Computed properties of TiMo2TaS8 (P3m1)

TiMo2TaS8 was derived from TiMo2ReS8 (P3m1; itself made from MoS2 by substitution) by replacing Re by Ta.

GPAW relaxed the cell in PBE+D3(BJ), with GPAW's PBE PAW data sets, plane waves to 550 eV, Gaussian smearing of 0.1 eV, D3(BJ) dispersion.

Computing times, on virtual CPUs of a shared server
Method | k-points | One run
PBE+D3(BJ) (GPAW) | 11×11×1 | 1.8 min on 4 CPUs
r2SCAN+rVV10 (VASP) | 11×11×1 | not given
One run is the wall time to compute the 12-atom cell from scratch, at fixed geometry with those k-points, plus any analysis of its bands, orbitals and charges, which differs between methods.

The density of states is a broadened average over interpolated bands, and can be 20% or more from the value at the Fermi level itself. The formation energy's elemental references include the S8 molecule.

Property | PBE+D3(BJ)
Formation energy (eV/atom) | −1.109
Volume per atom (Å³) | 17.90
Density of states within 0.4 eV of E_F (states/eV per atom) | 0.28

It has no band gap in PBE+D3(BJ), and the states at the Fermi level are mainly Ta d, S p and Ti d.

The crystal is trigonal (P3m1). Its primitive cell in POSCAR format:
TiMo2TaS8
1.0
3.2239 0 0
-1.6119 2.792 0
0 0 23.8611
S Ti Mo Ta
8 1 2 1
Direct
0 0 0.3117
0.6667 0.3333 0.1926
0 0 0.4396
0.6667 0.3333 0.059
0 0 0.8097
0.6667 0.3333 0.6888
0 0 0.9388
0.6667 0.3333 0.5598
0.6667 0.3333 0.3754
0 0 0.6244
0.6667 0.3333 0.8742
0 0 0.126